Relaxed structures: CaO

Hydrostatic pressure was applied to CaO. The atoms and the lattice relaxed at each pressure.

CaO (Fm-3m), relaxed in PBE+D3(BJ) (VASP):
{"group": "Fm-3m", "cell": {"a": 4.783}, "sites": [["Ca", "4a", 0, 0, 0], ["O", "4b", 0, 0, 0.5]]}

CaO (Fm-3m), relaxed in PBE+D3 (SIESTA):
{"group": "Fm-3m", "cell": {"a": 4.805}, "sites": [["Ca", "4a", 0, 0, 0], ["O", "4b", 0, 0, 0.5]]}

CaO (Fm-3m), at 5 GPa, relaxed in PBEsol (Quantum ESPRESSO):
{"group": "Fm-3m", "cell": {"a": 4.706}, "sites": [["Ca", "4a", 0, 0, 0], ["O", "4b", 0, 0, 0.5]]}

CaO (Fm-3m), at 5 GPa, relaxed in PBE+D3(BJ) (VASP):
{"group": "Fm-3m", "cell": {"a": 4.719}, "sites": [["Ca", "4a", 0, 0, 0], ["O", "4b", 0, 0, 0.5]]}

CaO (Fm-3m), at 5 GPa, relaxed in r2SCAN (VASP):
{"group": "Fm-3m", "cell": {"a": 4.743}, "sites": [["Ca", "4a", 0, 0, 0], ["O", "4b", 0, 0, 0.5]]}

CaO (Fm-3m), at 5 GPa, relaxed in PBE+D3 (SIESTA):
{"group": "Fm-3m", "cell": {"a": 4.739}, "sites": [["Ca", "4a", 0, 0, 0], ["O", "4b", 0, 0, 0.5]]}

CaO (Fm-3m), at 10 GPa, relaxed in PBEsol (Quantum ESPRESSO):
{"group": "Fm-3m", "cell": {"a": 4.653}, "sites": [["Ca", "4a", 0, 0, 0], ["O", "4b", 0, 0, 0.5]]}

CaO (Fm-3m), at 10 GPa, relaxed in PBE+D3(BJ) (VASP):
{"group": "Fm-3m", "cell": {"a": 4.665}, "sites": [["Ca", "4a", 0, 0, 0], ["O", "4b", 0, 0, 0.5]]}

CaO (Fm-3m), at 10 GPa, relaxed in r2SCAN (VASP):
{"group": "Fm-3m", "cell": {"a": 4.69}, "sites": [["Ca", "4a", 0, 0, 0], ["O", "4b", 0, 0, 0.5]]}

CaO (Fm-3m), at 10 GPa, relaxed in PBE+D3 (SIESTA):
{"group": "Fm-3m", "cell": {"a": 4.686}, "sites": [["Ca", "4a", 0, 0, 0], ["O", "4b", 0, 0, 0.5]]}

CaO (Fm-3m), at 15 GPa, relaxed in PBEsol (Quantum ESPRESSO):
{"group": "Fm-3m", "cell": {"a": 4.607}, "sites": [["Ca", "4a", 0, 0, 0], ["O", "4b", 0, 0, 0.5]]}

CaO (Fm-3m), at 15 GPa, relaxed in PBE+D3(BJ) (VASP):
{"group": "Fm-3m", "cell": {"a": 4.618}, "sites": [["Ca", "4a", 0, 0, 0], ["O", "4b", 0, 0, 0.5]]}

CaO (Fm-3m), at 15 GPa, relaxed in r2SCAN (VASP):
{"group": "Fm-3m", "cell": {"a": 4.643}, "sites": [["Ca", "4a", 0, 0, 0], ["O", "4b", 0, 0, 0.5]]}

CaO (Fm-3m), at 15 GPa, relaxed in PBE+D3 (SIESTA):
{"group": "Fm-3m", "cell": {"a": 4.637}, "sites": [["Ca", "4a", 0, 0, 0], ["O", "4b", 0, 0, 0.5]]}

CaO (Fm-3m), at 20 GPa, relaxed in PBEsol (Quantum ESPRESSO):
{"group": "Fm-3m", "cell": {"a": 4.566}, "sites": [["Ca", "4a", 0, 0, 0], ["O", "4b", 0, 0, 0.5]]}

CaO (Fm-3m), at 20 GPa, relaxed in PBE+D3(BJ) (VASP):
{"group": "Fm-3m", "cell": {"a": 4.576}, "sites": [["Ca", "4a", 0, 0, 0], ["O", "4b", 0, 0, 0.5]]}

CaO (Fm-3m), at 20 GPa, relaxed in r2SCAN (VASP):
{"group": "Fm-3m", "cell": {"a": 4.603}, "sites": [["Ca", "4a", 0, 0, 0], ["O", "4b", 0, 0, 0.5]]}

CaO (Fm-3m), at 20 GPa, relaxed in PBE+D3 (SIESTA):
{"group": "Fm-3m", "cell": {"a": 4.595}, "sites": [["Ca", "4a", 0, 0, 0], ["O", "4b", 0, 0, 0.5]]}
